Relaxed structures: SiGe

The amount of As in SiGe was varied, by putting it in place of one Ge atom (site 1 of 5) in cells of 20 and 10 atoms. In each cell the atoms and the lattice relaxed.

SiGe (Imm2), relaxed in vdW-DF-C09 (SIESTA):
{"group": "Imm2", "cell": {"a": 3.96, "b": 3.962, "c": 27.913}, "sites": [["Ge", "2a", 0, 0, 0.2968], ["Ge", "2a", 0, 0, 0.9013], ["Ge", "2b", 0, 0.5, 0.4536], ["Ge", "2b", 0, 0.5, 0.6492], ["Ge", "2b", 0, 0.5, 0.8491], ["Si", "2a", 0, 0, 0.0991], ["Si", "2a", 0, 0, 0.5034], ["Si", "2a", 0, 0, 0.6993], ["Si", "2b", 0, 0.5, 0.0513], ["Si", "2b", 0, 0.5, 0.2469]]}

As substituting for Ge (site 1 of 5) in SiGe (Imm2), 10% As, relaxed in PBE (VASP):
20
Lattice="-3.9613 3.9598 0 3.9697 3.9682 0 -1.9849 -1.9841 -14.0011" pbc="T T T"
Si -0.001 0.005 -13.874
Si 0.005 3.959 -13.874
Si -3.963 1.978 -12.554
Si 0.002 1.982 -12.549
Si -1.981 1.981 -11.232
Si -1.976 5.943 -11.232
Ge -1.983 -0.002 -9.839
Ge -1.979 3.962 -9.832
Si -0.007 0.001 -8.435
Si 0.011 3.963 -8.435
Si -3.963 1.978 -7.125
Si 0.002 1.982 -7.123
Ge -1.982 1.941 -5.743
Ge 1.986 2.023 -5.743
As -1.979 3.962 -4.225
Ge 1.987 3.966 -4.225
Ge -0.033 -0.001 -2.722
Ge 0.037 3.965 -2.722
Ge 0.002 1.982 -1.267
Ge 0.006 5.946 -1.263

As substituting for Ge (site 1 of 5) in SiGe (Imm2), 10% As, relaxed in vdW-DF-C09 (SIESTA):
20
Lattice="-3.9563 3.9586 0 3.9661 3.9683 0 -1.983 -1.9842 -13.9896" pbc="T T T"
Si -0.001 0.004 -13.864
Si 0.006 3.959 -13.864
Si -3.959 1.977 -12.542
Si 0.002 1.982 -12.539
Si -1.979 1.98 -11.22
Si -1.973 5.942 -11.22
Ge -1.981 -0.002 -9.83
Ge -1.976 3.961 -9.825
Si -0.006 0.001 -8.429
Si 0.01 3.963 -8.429
Si -3.959 1.977 -7.118
Si 0.002 1.982 -7.115
Ge -1.98 1.938 -5.736
Ge 1.984 2.026 -5.736
As -1.976 3.961 -4.223
Ge 1.985 3.966 -4.221
Ge -0.034 -0.001 -2.72
Ge 0.039 3.964 -2.72
Ge 0.002 1.982 -1.269
Ge 0.007 5.945 -1.266

As substituting for Ge (site 1 of 5) in SiGe (Imm2), 20% As, relaxed in PBE (VASP):
10
Lattice="0 3.9635 0 -3.9901 0 0 -1.995 1.9817 14.045" pbc="T T T"
Si -1.995 1.982 0.133
Si -1.995 3.963 1.462
Si -3.99 3.963 2.775
Ge -3.99 1.982 4.181
Si -1.995 1.982 5.583
Si -1.995 3.963 6.888
Ge -3.99 3.963 8.245
As -3.99 1.982 9.811
Ge -1.995 1.982 11.329
Ge -1.995 3.963 12.795

As substituting for Ge (site 1 of 5) in SiGe (Imm2), 20% As, relaxed in vdW-DF-C09 (SIESTA):
10
Lattice="0 3.9575 0 -3.9855 0 0 -1.9927 1.9788 14.0455" pbc="T T T"
Si -1.993 1.979 0.134
Si -1.993 3.958 1.465
Si -3.985 3.958 2.776
Ge -3.985 1.979 4.18
Si -1.993 1.979 5.577
Si -1.993 3.958 6.886
Ge -3.985 3.958 8.238
As -3.985 1.979 9.812
Ge -1.993 1.979 11.338
Ge -1.993 3.958 12.798
